Relaxed structures from a DFT study of interstitial Li in MoSi2 (P6222)

They can include metastable forms and reference structures, such as a clean host or a free molecule. Learned potentials proposed many of the starting structures, and made any amorphous part.

A periodic cell (LiMo24Si48, charge -2, net moment 1 μB), relaxed in HSE06:
73
Lattice="0 -7.9397 -6.5772 0 -7.9397 6.5772 -9.1679 0 -6.5772" pbc="T T T"
Li -9.133 -7.837 -12.141
Si -7.84 -8.633 -10.806
Si -5.675 -8.577 -8.757
Si -7.97 -4.624 -8.774
Mo -7.992 -9.949 -8.739
Si -8.028 -7.267 -8.749
Mo -5.698 -5.946 -8.743
Si -9.111 -14.207 -6.856
Si -6.845 -13.164 -6.557
Mo -4.562 -11.884 -6.571
Si -6.82 -10.593 -6.552
Si -9.15 -9.222 -6.553
Si -4.563 -9.219 -6.582
Mo -6.853 -7.939 -6.574
Mo -2.285 -7.914 -6.605
Si -9.142 -6.653 -6.569
Si -4.535 -6.63 -6.581
Si -6.85 -5.261 -6.579
Mo -9.147 -3.97 -6.589
Si -6.843 -2.65 -6.579
Mo -9.063 -11.807 -6.414
Si -5.699 -15.193 -4.405
Mo -7.968 -13.87 -4.357
Si -5.716 -12.556 -4.37
Si -7.944 -11.252 -4.359
Si -3.402 -11.246 -4.367
Mo -5.676 -9.898 -4.382
Mo -1.139 -9.922 -4.396
Si -8.013 -8.591 -4.395
Si -3.444 -8.602 -4.396
Si -5.696 -7.274 -4.385
Mo -7.988 -5.957 -4.419
Mo -3.419 -5.945 -4.366
Si -5.748 -4.608 -4.376
Si -1.125 -4.619 -4.362
Si -8.004 -3.324 -4.377
Si -3.393 -3.32 -4.381
Mo -5.72 -1.985 -4.378
Si -1.311 -7.239 -4.2
Si -3.453 -15.226 -2.217
Si -3.385 -12.569 -2.2
Si -5.715 -11.254 -2.182
Si -1.136 -11.284 -2.168
Mo -7.989 -9.951 -2.235
Mo -3.424 -9.928 -2.169
Si -5.692 -8.583 -2.19
Si -1.112 -8.632 -2.158
Si -8.059 -7.299 -2.231
Si -3.464 -7.293 -2.169
Mo -5.705 -5.937 -2.201
Si -8.047 -4.637 -2.155
Si -3.421 -4.605 -2.18
Si -5.746 -3.323 -2.175
Si -1.179 -3.321 -2.206
Mo -3.451 -1.994 -2.195
Mo -1.155 -5.936 -2.132
Si -0.045 -1.511 -0.178
Si -2.253 -13.207 -0.029
Mo -4.549 -11.902 0.026
Si -2.251 -10.61 0.014
Si -4.581 -9.233 0.002
Mo -6.837 -7.938 -0.039
Mo -2.277 -7.942 0.004
Si -4.587 -6.64 -0.012
Si -2.305 -5.257 0.008
Si -2.306 -2.67 0.005
Mo -3.487 -5.939 2.148
Mo -1.167 -9.9 2.218
Si -3.444 -8.582 2.192
Si -1.127 -7.316 2.151
Si -1.176 -4.594 2.166
Mo -1.14 -6.04 4.181
Si -1.11 -8.574 4.352

A periodic cell (LiMo24Si48, charge -3), relaxed in HSE06:
73
Lattice="0 -7.9397 -6.5772 0 -7.9397 6.5772 -9.1679 0 -6.5772" pbc="T T T"
Li -9.13 -7.834 -12.153
Si -7.842 -8.624 -10.809
Si -5.675 -8.571 -8.757
Si -8.027 -7.259 -8.754
Si -7.981 -4.628 -8.781
Mo -7.983 -9.946 -8.734
Mo -5.699 -5.947 -8.735
Si -9.123 -14.192 -6.849
Si -6.839 -13.167 -6.556
Mo -4.564 -11.885 -6.574
Si -6.817 -10.591 -6.55
Si -9.149 -9.219 -6.556
Si -4.564 -9.21 -6.582
Mo -6.856 -7.939 -6.571
Mo -2.302 -7.896 -6.612
Si -9.145 -6.657 -6.571
Si -4.535 -6.63 -6.578
Si -6.853 -5.261 -6.581
Mo -9.151 -3.977 -6.593
Si -6.842 -2.653 -6.582
Mo -4.547 -3.962 -6.544
Mo -9.064 -11.797 -6.415
Si -5.703 -15.19 -4.412
Mo -7.955 -13.846 -4.38
Si -5.718 -12.553 -4.37
Si -7.936 -11.257 -4.359
Si -3.398 -11.247 -4.369
Mo -5.665 -9.891 -4.385
Mo -1.149 -9.943 -4.413
Si -8.016 -8.59 -4.392
Si -3.438 -8.602 -4.397
Si -5.693 -7.276 -4.382
Mo -7.987 -5.959 -4.418
Mo -3.417 -5.944 -4.364
Si -5.75 -4.605 -4.375
Si -1.121 -4.62 -4.357
Si -8.01 -3.323 -4.374
Si -3.391 -3.322 -4.378
Mo -5.722 -1.987 -4.371
Si -1.306 -7.245 -4.204
Si -3.455 -15.222 -2.215
Si -3.381 -12.565 -2.201
Si -5.715 -11.256 -2.182
Si -1.129 -11.28 -2.172
Mo -7.998 -9.956 -2.24
Mo -3.42 -9.93 -2.16
Si -5.692 -8.591 -2.191
Si -1.113 -8.637 -2.164
Si -8.059 -7.303 -2.219
Si -3.463 -7.298 -2.167
Mo -5.702 -5.935 -2.197
Si -8.046 -4.634 -2.153
Si -3.421 -4.606 -2.178
Si -5.747 -3.324 -2.173
Si -1.183 -3.325 -2.205
Mo -3.453 -1.993 -2.191
Mo -1.169 -5.937 -2.119
Si -0.04 -1.52 -0.173
Si -2.258 -13.202 -0.035
Si -2.25 -10.609 0.014
Si -4.581 -9.238 0.003
Mo -6.815 -7.967 -0.049
Mo -2.274 -7.945 0.01
Si -4.587 -6.651 -0.011
Si -2.311 -5.261 0.012
Si -2.313 -2.668 0.001
Mo -1.17 -9.895 2.221
Si -3.446 -8.581 2.194
Si -1.12 -7.321 2.154
Mo -3.495 -5.945 2.153
Si -1.183 -4.589 2.165
Mo -1.131 -6.035 4.174
Si -1.107 -8.571 4.361

A periodic cell (LiMo24Si48, charge -1, net moment 2 μB), relaxed in HSE06:
73
Lattice="0 -7.9397 -6.5772 0 -7.9397 6.5772 -9.1679 0 -6.5772" pbc="T T T"
Si -7.824 -8.641 -10.78
Mo -5.723 -5.955 -8.76
Si -7.992 -4.622 -8.771
Mo -7.998 -9.942 -8.719
Si -5.696 -8.579 -8.747
Si -8.049 -7.257 -8.742
Si -9.098 -14.338 -6.773
Si -6.848 -13.197 -6.57
Mo -9.157 -11.881 -6.568
Mo -4.585 -11.911 -6.568
Si -6.85 -10.612 -6.565
Si -4.58 -9.23 -6.583
Mo -6.877 -7.934 -6.564
Mo -2.311 -7.939 -6.593
Si -9.164 -6.655 -6.562
Si -4.57 -6.638 -6.582
Si -6.88 -5.271 -6.579
Mo -4.583 -3.97 -6.561
Si -6.867 -2.657 -6.587
Li -0.001 -7.942 -5.503
Si -5.697 -15.205 -4.399
Mo -8.018 -13.881 -4.387
Si -5.75 -12.56 -4.37
Si -7.992 -11.275 -4.391
Si -3.419 -11.26 -4.374
Mo -5.701 -9.923 -4.407
Mo -1.157 -9.94 -4.387
Si -8.03 -8.591 -4.4
Si -3.472 -8.614 -4.397
Si -5.711 -7.289 -4.387
Mo -8.01 -5.955 -4.388
Mo -3.443 -5.95 -4.375
Si -5.76 -4.609 -4.385
Si -1.145 -4.625 -4.384
Si -8.025 -3.314 -4.386
Si -3.409 -3.33 -4.385
Mo -5.728 -1.988 -4.375
Si -1.346 -7.236 -4.207
Mo -1.156 -13.886 -2.262
Mo -8.018 -9.924 -2.266
Si -3.462 -15.222 -2.195
Si -3.423 -12.563 -2.193
Si -5.751 -11.255 -2.194
Si -1.183 -11.255 -2.196
Mo -3.452 -9.925 -2.182
Si -5.713 -8.598 -2.196
Si -1.125 -8.62 -2.165
Si -8.047 -7.309 -2.224
Si -3.478 -7.301 -2.172
Mo -5.718 -5.945 -2.204
Si -7.985 -4.614 -2.202
Si -3.431 -4.617 -2.18
Si -5.742 -3.325 -2.182
Si -1.187 -3.326 -2.202
Mo -3.454 -1.995 -2.204
Mo -1.179 -5.939 -2.142
Si -0.073 -1.545 -0.199
Si -2.303 -13.223 -0.01
Si -2.289 -10.609 0
Si -4.598 -9.241 -0.005
Si -0.005 -9.225 0.014
Mo -6.857 -7.938 -0.016
Mo -2.291 -7.945 0.014
Si -4.588 -6.65 -0.006
Si -2.32 -5.267 0.014
Mo -0.018 -4 0.014
Si -2.32 -2.684 0.006
Mo -1.16 -9.924 2.189
Si -3.459 -8.591 2.193
Si -1.137 -7.288 2.178
Mo -3.468 -5.958 2.175
Si -1.177 -4.604 2.187
Si -1.126 -8.57 4.355

A periodic cell (LiMo24Si48, charge +1), relaxed in DD-RSH-CAM:
73
Lattice="0 -7.9397 -6.5772 0 -7.9397 6.5772 -9.1679 0 -6.5772" pbc="T T T"
Si -7.815 -8.652 -10.779
Si -5.695 -8.584 -8.751
Mo -5.725 -5.951 -8.767
Si -7.989 -4.628 -8.778
Mo -8.014 -9.944 -8.728
Si -8.05 -7.268 -8.74
Si -9.103 -14.356 -6.771
Si -6.851 -13.2 -6.57
Mo -4.584 -11.909 -6.566
Si -6.856 -10.61 -6.568
Si -4.585 -9.238 -6.583
Mo -6.872 -7.936 -6.571
Mo -2.29 -7.945 -6.588
Si -9.159 -6.647 -6.566
Si -4.574 -6.64 -6.581
Si -6.875 -5.272 -6.579
Mo -9.159 -3.979 -6.585
Mo -4.583 -3.97 -6.563
Si -6.862 -2.659 -6.58
Li -0.002 -7.94 -5.482
Si -5.691 -15.204 -4.396
Mo -8.018 -13.9 -4.376
Si -5.745 -12.563 -4.371
Si -8.001 -11.276 -4.395
Si -3.425 -11.256 -4.373
Mo -5.725 -9.926 -4.394
Mo -1.153 -9.919 -4.376
Si -8.035 -8.597 -4.402
Si -3.479 -8.615 -4.394
Si -5.72 -7.285 -4.387
Mo -8.025 -5.951 -4.393
Mo -3.451 -5.946 -4.374
Si -5.76 -4.614 -4.381
Si -1.148 -4.629 -4.389
Si -8.023 -3.31 -4.391
Si -3.411 -3.325 -4.382
Mo -5.722 -1.993 -4.376
Si -1.356 -7.226 -4.203
Si -3.466 -15.227 -2.195
Mo -1.164 -13.879 -2.242
Si -3.429 -12.563 -2.188
Si -5.745 -11.258 -2.189
Si -1.187 -11.253 -2.201
Mo -8.008 -9.942 -2.242
Mo -3.451 -9.93 -2.189
Si -5.709 -8.594 -2.193
Si -1.125 -8.612 -2.164
Si -8.029 -7.306 -2.228
Si -3.479 -7.297 -2.175
Mo -5.727 -5.951 -2.201
Si -7.989 -4.615 -2.21
Si -3.432 -4.615 -2.181
Si -5.742 -3.326 -2.182
Si -1.186 -3.325 -2.211
Mo -3.447 -1.99 -2.201
Mo -1.161 -5.936 -2.15
Si -0.066 -1.523 -0.195
Si -2.306 -13.221 -0.004
Mo -0.009 -11.9 -0.008
Si -2.293 -10.608 -0.001
Si -4.594 -9.239 -0.003
Si -0.009 -9.232 0.01
Mo -6.877 -7.933 -0.011
Mo -2.296 -7.942 0.007
Si -4.583 -6.641 -0.006
Si -2.312 -5.268 0.01
Si -2.317 -2.679 0.007
Mo -1.147 -9.926 2.185
Si -3.451 -8.595 2.192
Si -1.135 -7.283 2.175
Mo -3.448 -5.953 2.183
Si -1.17 -4.604 2.184
Si -1.145 -8.575 4.349

A periodic cell (LiMo24Si48, net moment 1 μB), relaxed in DD-RSH-CAM:
73
Lattice="0 -7.9397 -6.5772 0 -7.9397 6.5772 -9.1679 0 -6.5772" pbc="T T T"
Si -7.813 -8.645 -10.779
Mo -5.723 -5.95 -8.756
Si -7.994 -4.631 -8.781
Mo -8.001 -9.943 -8.718
Si -5.695 -8.58 -8.749
Si -8.049 -7.261 -8.745
Si -9.099 -14.354 -6.767
Si -6.845 -13.203 -6.572
Mo -4.584 -11.909 -6.566
Si -6.852 -10.609 -6.566
Si -4.584 -9.231 -6.583
Mo -6.874 -7.933 -6.567
Mo -2.302 -7.931 -6.594
Si -9.163 -6.649 -6.569
Si -4.573 -6.639 -6.578
Si -6.877 -5.273 -6.58
Mo -9.162 -3.983 -6.59
Mo -4.583 -3.971 -6.558
Si -6.864 -2.661 -6.582
Li 0 -7.939 -5.483
Si -5.693 -15.204 -4.397
Mo -8.011 -13.881 -4.391
Si -5.75 -12.56 -4.371
Si -7.995 -11.279 -4.394
Si -3.42 -11.26 -4.373
Mo -5.719 -9.918 -4.398
Mo -1.163 -9.938 -4.394
Si -8.037 -8.594 -4.401
Si -3.478 -8.615 -4.395
Si -5.718 -7.287 -4.386
Mo -8.026 -5.952 -4.392
Mo -3.451 -5.946 -4.375
Si -5.763 -4.61 -4.381
Si -1.143 -4.631 -4.388
Si -8.029 -3.308 -4.389
Si -3.409 -3.329 -4.382
Mo -5.722 -1.994 -4.377
Si -1.358 -7.234 -4.204
Si -3.465 -15.223 -2.193
Mo -1.156 -13.878 -2.243
Si -3.426 -12.561 -2.189
Si -5.746 -11.259 -2.189
Si -1.18 -11.249 -2.204
Mo -8.016 -9.945 -2.244
Mo -3.451 -9.929 -2.18
Si -5.71 -8.598 -2.192
Si -1.125 -8.617 -2.168
Si -8.032 -7.308 -2.224
Si -3.479 -7.301 -2.173
Mo -5.725 -5.948 -2.202
Si -7.983 -4.612 -2.209
Si -3.432 -4.616 -2.18
Si -5.741 -3.325 -2.181
Si -1.192 -3.329 -2.211
Mo -3.449 -1.993 -2.202
Mo -1.174 -5.938 -2.142
Si -0.07 -1.524 -0.191
Si -2.304 -13.219 -0.006
Mo -0.006 -11.894 -0.011
Si -2.291 -10.608 -0.002
Si -4.595 -9.241 -0.001
Si -0.006 -9.23 0.008
Mo -6.863 -7.946 -0.016
Mo -2.295 -7.945 0.011
Si -4.584 -6.649 -0.006
Si -2.317 -5.269 0.012
Si -2.323 -2.677 0.004
Mo -1.147 -9.926 2.186
Si -3.454 -8.592 2.193
Si -1.133 -7.285 2.176
Mo -3.455 -5.961 2.179
Si -1.174 -4.599 2.185
Si -1.142 -8.572 4.354

A periodic cell (LiMo24Si48, charge -1), relaxed in DD-RSH-CAM:
73
Lattice="0 -7.9397 -6.5772 0 -7.9397 6.5772 -9.1679 0 -6.5772" pbc="T T T"
Si -8.024 -8.583 -10.942
Si -5.678 -8.575 -8.787
Mo -5.742 -5.963 -8.766
Si -8.017 -4.636 -8.769
Mo -8.018 -9.926 -8.744
Si -8.045 -7.313 -8.748
Si -9.164 -14.603 -6.551
Si -4.584 -9.331 -6.604
Si -9.159 -9.246 -6.579
Mo -6.866 -7.96 -6.567
Mo -2.306 -7.96 -6.565
Si -4.575 -6.687 -6.592
Si -9.161 -6.649 -6.57
Si -6.904 -5.297 -6.603
Si -6.857 -2.675 -6.592
Si -6.879 -13.23 -6.524
Si -6.876 -10.646 -6.522
Mo -4.658 -11.972 -6.37
Si -5.597 -4.787 -4.559
Si -8.15 -3.19 -4.533
Si -5.713 -15.239 -4.386
Mo -8.039 -13.922 -4.359
Si -8.029 -11.262 -4.357
Mo -1.159 -9.933 -4.395
Si -8.027 -8.605 -4.389
Si -3.479 -8.607 -4.382
Si -5.722 -7.331 -4.363
Si -1.137 -7.311 -4.376
Mo -8.001 -5.959 -4.394
Mo -3.431 -5.973 -4.403
Si -1.173 -4.639 -4.358
Si -3.42 -3.318 -4.404
Mo -5.745 -1.976 -4.423
Si -5.773 -12.595 -4.324
Si -3.408 -11.277 -4.343
Mo -5.751 -9.926 -4.334
Li -6.804 -3.919 -3.21
Mo -3.406 -1.884 -2.344
Si -3.467 -15.233 -2.199
Mo -1.14 -13.904 -2.171
Si -3.4 -12.576 -2.19
Si -5.763 -11.27 -2.19
Si -1.151 -11.26 -2.187
Mo -8.032 -9.936 -2.177
Mo -3.428 -9.925 -2.185
Si -5.703 -8.583 -2.167
Si -1.124 -8.607 -2.178
Si -8.044 -7.328 -2.196
Si -3.456 -7.286 -2.177
Mo -5.724 -5.951 -2.172
Mo -1.162 -5.971 -2.188
Si -3.444 -4.611 -2.16
Si -1.194 -3.309 -2.207
Si -8.148 -4.796 -2.004
Si -5.472 -3.112 -1.901
Si -2.297 -13.219 0.008
Mo -4.56 -11.92 -0.038
Si -2.275 -10.617 0.002
Si -4.583 -9.24 0.004
Mo -6.879 -7.942 0.008
Mo -2.287 -7.942 0.009
Si -4.574 -6.653 0.025
Si -2.317 -5.277 0.012
Mo -0.027 -3.987 -0.024
Si -2.333 -2.681 -0.025
Si -0.024 -1.307 -0.011
Mo -0.026 -11.939 0.052
Mo -1.098 -9.937 2.159
Si -3.434 -8.574 2.167
Si -1.119 -7.302 2.193
Mo -3.397 -5.99 2.225
Si -1.15 -4.646 2.192
Si -1.115 -8.596 4.373

A periodic cell (LiMo24Si48, charge -2, net moment 1 μB), relaxed in DD-RSH-CAM:
73
Lattice="0 -7.9397 -6.5772 0 -7.9397 6.5772 -9.1679 0 -6.5772" pbc="T T T"
Li -9.133 -7.841 -12.139
Si -7.838 -8.635 -10.804
Si -5.677 -8.578 -8.757
Si -7.971 -4.624 -8.774
Mo -7.991 -9.952 -8.737
Si -8.027 -7.266 -8.748
Mo -5.7 -5.948 -8.747
Si -9.108 -14.21 -6.853
Si -6.843 -13.166 -6.557
Mo -4.562 -11.883 -6.568
Si -6.819 -10.592 -6.553
Si -9.151 -9.222 -6.553
Si -4.563 -9.22 -6.584
Mo -6.853 -7.938 -6.57
Mo -2.283 -7.914 -6.602
Si -9.142 -6.652 -6.569
Si -4.536 -6.628 -6.582
Si -6.85 -5.263 -6.58
Mo -9.148 -3.975 -6.585
Si -6.843 -2.65 -6.58
Mo -9.066 -11.81 -6.425
Si -5.7 -15.193 -4.405
Mo -7.974 -13.871 -4.362
Si -5.716 -12.556 -4.369
Si -7.947 -11.252 -4.361
Si -3.403 -11.245 -4.367
Mo -5.677 -9.897 -4.385
Mo -1.138 -9.921 -4.398
Si -8.012 -8.591 -4.395
Si -3.443 -8.602 -4.396
Si -5.697 -7.274 -4.385
Mo -7.989 -5.956 -4.417
Mo -3.421 -5.944 -4.369
Si -5.746 -4.608 -4.376
Si -1.125 -4.619 -4.363
Si -8.005 -3.323 -4.377
Si -3.394 -3.319 -4.381
Mo -5.719 -1.987 -4.38
Si -1.313 -7.239 -4.199
Mo -1.139 -13.973 -2.387
Si -3.452 -15.225 -2.216
Si -3.388 -12.569 -2.2
Si -5.714 -11.254 -2.183
Si -1.136 -11.28 -2.171
Mo -7.988 -9.951 -2.238
Mo -3.423 -9.927 -2.171
Si -5.693 -8.584 -2.19
Si -1.112 -8.632 -2.157
Si -8.056 -7.301 -2.23
Si -3.462 -7.292 -2.17
Mo -5.705 -5.939 -2.202
Si -8.043 -4.638 -2.158
Si -3.422 -4.606 -2.18
Si -5.744 -3.323 -2.176
Si -1.177 -3.32 -2.205
Mo -3.45 -1.994 -2.196
Mo -1.154 -5.933 -2.131
Si -0.045 -1.516 -0.178
Si -2.255 -13.208 -0.029
Mo -4.548 -11.902 0.028
Si -2.252 -10.608 0.013
Si -4.581 -9.235 0.001
Mo -6.838 -7.937 -0.034
Mo -2.277 -7.942 0.007
Si -4.586 -6.639 -0.012
Si -2.305 -5.259 0.008
Si -2.305 -2.669 0.005
Mo -3.487 -5.939 2.147
Mo -1.166 -9.899 2.216
Si -3.444 -8.582 2.193
Si -1.129 -7.314 2.153
Si -1.175 -4.594 2.167
Si -1.112 -8.574 4.353

A periodic cell (LiMo24Si48, charge -3), relaxed in DD-RSH-CAM:
73
Lattice="0 -7.9397 -6.5772 0 -7.9397 6.5772 -9.1679 0 -6.5772" pbc="T T T"
Li -9.13 -7.838 -12.151
Si -7.84 -8.627 -10.807
Si -5.676 -8.573 -8.757
Si -8.027 -7.259 -8.752
Si -7.982 -4.629 -8.781
Mo -7.982 -9.949 -8.731
Mo -5.701 -5.949 -8.74
Si -9.12 -14.196 -6.847
Si -6.837 -13.169 -6.556
Mo -4.563 -11.886 -6.572
Si -6.816 -10.59 -6.551
Si -9.149 -9.219 -6.556
Si -4.563 -9.211 -6.584
Mo -6.855 -7.938 -6.567
Mo -2.3 -7.896 -6.607
Si -9.144 -6.655 -6.57
Si -4.535 -6.628 -6.58
Si -6.853 -5.263 -6.582
Mo -9.152 -3.981 -6.588
Si -6.842 -2.653 -6.583
Mo -4.545 -3.961 -6.541
Mo -9.067 -11.799 -6.425
Si -5.704 -15.19 -4.411
Mo -7.962 -13.849 -4.383
Si -5.718 -12.554 -4.369
Si -7.938 -11.257 -4.361
Si -3.4 -11.245 -4.369
Mo -5.664 -9.889 -4.389
Mo -1.148 -9.942 -4.414
Si -8.014 -8.59 -4.391
Si -3.437 -8.602 -4.398
Si -5.694 -7.276 -4.382
Mo -7.988 -5.958 -4.416
Mo -3.418 -5.942 -4.367
Si -5.749 -4.606 -4.376
Si -1.12 -4.62 -4.359
Si -8.011 -3.322 -4.374
Si -3.392 -3.32 -4.378
Mo -5.722 -1.989 -4.374
Si -1.307 -7.243 -4.203
Si -3.454 -15.221 -2.215
Si -3.384 -12.565 -2.201
Si -5.715 -11.256 -2.182
Si -1.129 -11.276 -2.175
Mo -7.997 -9.955 -2.243
Mo -3.418 -9.929 -2.163
Si -5.692 -8.593 -2.191
Si -1.112 -8.637 -2.163
Si -8.056 -7.305 -2.218
Si -3.461 -7.296 -2.168
Mo -5.702 -5.937 -2.199
Si -8.043 -4.636 -2.155
Si -3.421 -4.607 -2.179
Si -5.745 -3.324 -2.173
Si -1.181 -3.322 -2.204
Mo -3.451 -1.993 -2.193
Mo -1.168 -5.934 -2.119
Si -0.041 -1.524 -0.174
Si -2.26 -13.202 -0.035
Si -2.251 -10.607 0.014
Si -4.582 -9.24 0.003
Mo -6.817 -7.965 -0.044
Mo -2.275 -7.945 0.013
Si -4.585 -6.65 -0.012
Si -2.311 -5.263 0.012
Si -2.312 -2.668 0.001
Mo -1.168 -9.894 2.22
Si -3.446 -8.581 2.195
Si -1.122 -7.318 2.156
Mo -3.495 -5.945 2.151
Si -1.183 -4.589 2.167
Mo -1.131 -6.028 4.183
Si -1.109 -8.571 4.361

A periodic cell (LiMo24Si48, charge -1, net moment 2 μB), relaxed in DD-RSH-CAM:
73
Lattice="0 -7.9397 -6.5772 0 -7.9397 6.5772 -9.1679 0 -6.5772" pbc="T T T"
Si -7.822 -8.642 -10.779
Mo -5.724 -5.956 -8.762
Si -7.993 -4.624 -8.772
Mo -7.999 -9.945 -8.717
Si -5.697 -8.581 -8.749
Si -8.049 -7.257 -8.741
Si -9.098 -14.336 -6.774
Si -6.848 -13.198 -6.569
Mo -9.155 -11.879 -6.565
Mo -4.585 -11.911 -6.566
Si -6.848 -10.61 -6.565
Si -4.58 -9.23 -6.584
Mo -6.876 -7.934 -6.563
Mo -2.307 -7.938 -6.59
Si -9.164 -6.653 -6.562
Si -4.57 -6.637 -6.583
Si -6.88 -5.273 -6.579
Mo -4.582 -3.97 -6.559
Si -6.867 -2.657 -6.587
Li -0.001 -7.941 -5.502
Si -5.698 -15.205 -4.399
Mo -8.021 -13.882 -4.388
Si -5.75 -12.561 -4.37
Si -7.993 -11.274 -4.391
Si -3.42 -11.259 -4.373
Mo -5.703 -9.921 -4.408
Mo -1.155 -9.939 -4.389
Si -8.03 -8.592 -4.4
Si -3.471 -8.614 -4.397
Si -5.712 -7.287 -4.387
Mo -8.012 -5.956 -4.388
Mo -3.444 -5.948 -4.378
Si -5.76 -4.61 -4.385
Si -1.145 -4.625 -4.384
Si -8.026 -3.314 -4.385
Si -3.41 -3.328 -4.385
Mo -5.728 -1.99 -4.377
Si -1.347 -7.234 -4.206
Mo -1.156 -13.889 -2.263
Mo -8.017 -9.925 -2.265
Si -3.462 -15.222 -2.195
Si -3.424 -12.564 -2.192
Si -5.749 -11.255 -2.193
Si -1.182 -11.255 -2.196
Mo -3.45 -9.924 -2.184
Si -5.713 -8.599 -2.196
Si -1.125 -8.621 -2.165
Si -8.045 -7.309 -2.224
Si -3.477 -7.3 -2.173
Mo -5.72 -5.945 -2.205
Si -7.987 -4.616 -2.201
Si -3.432 -4.617 -2.181
Si -5.742 -3.325 -2.182
Si -1.186 -3.325 -2.202
Mo -3.454 -1.995 -2.204
Mo -1.178 -5.937 -2.141
Si -0.074 -1.546 -0.199
Si -2.303 -13.223 -0.011
Si -2.289 -10.608 -0.001
Si -4.598 -9.242 -0.005
Si -0.005 -9.226 0.014
Mo -6.86 -7.939 -0.013
Mo -2.292 -7.944 0.015
Si -4.588 -6.65 -0.007
Si -2.321 -5.269 0.014
Mo -0.018 -4.001 0.013
Si -2.32 -2.683 0.007
Mo -1.16 -9.922 2.189
Si -3.458 -8.592 2.193
Si -1.138 -7.287 2.178
Mo -3.469 -5.959 2.173
Si -1.176 -4.605 2.188
Si -1.129 -8.57 4.355
